Relaxed structures: Fe2Ni

The outermost plane of Fe on both faces of a (10-10) film of Fe2Ni was replaced by Al, Mn or Ru. The film has 9 atoms in its cell. They relaxed, at the in-plane lattice that an earlier step gave it.

A (10-10) film of Fe2Ni, about 10 Å thick ({211} on the underlying cubic axes), spin-polarized, relaxed in LDA (Quantum ESPRESSO):
9
Lattice="3.9002 0 0 0 2.3731 0 0 0 21.9819" pbc="T T F"
Fe 0 1.407 6.594
Ni 1.95 0.037 7.51
Fe 0 0.81 8.752
Fe 1.95 1.583 9.839
Ni 0 0 10.991
Fe 1.95 0.79 12.143
Fe 0 1.563 13.23
Ni 1.95 2.336 14.472
Fe 0 0.966 15.388

A (10-10) film of Fe2Ni, about 10 Å thick ({211} on the underlying cubic axes), with Al for the outermost Fe, spin-polarized, relaxed in LDA (Quantum ESPRESSO):
9
Lattice="3.9002 0 0 0 2.3731 0 0 0 21.7955" pbc="T T F"
Al 0 1.429 6.385
Ni 1.95 0.095 7.428
Fe 0 0.818 8.705
Fe 1.95 1.561 9.736
Ni 0 0 10.898
Fe 1.95 0.812 12.06
Fe 0 1.555 13.091
Ni 1.95 2.278 14.367
Al 0 0.944 15.411

A (10-10) film of Fe2Ni, about 10 Å thick ({211} on the underlying cubic axes), with Ru for the outermost Fe, spin-polarized, relaxed in LDA (Quantum ESPRESSO):
9
Lattice="3.9002 0 0 0 2.3731 0 0 0 21.7955" pbc="T T F"
Ru 0 0.891 6.322
Ni 1.95 2.084 7.357
Fe 0 0.8 8.633
Fe 1.95 1.57 9.753
Ni 0 0 10.898
Fe 1.95 0.803 12.043
Fe 0 1.573 13.163
Ni 1.95 0.289 14.439
Ru 0 1.482 15.474
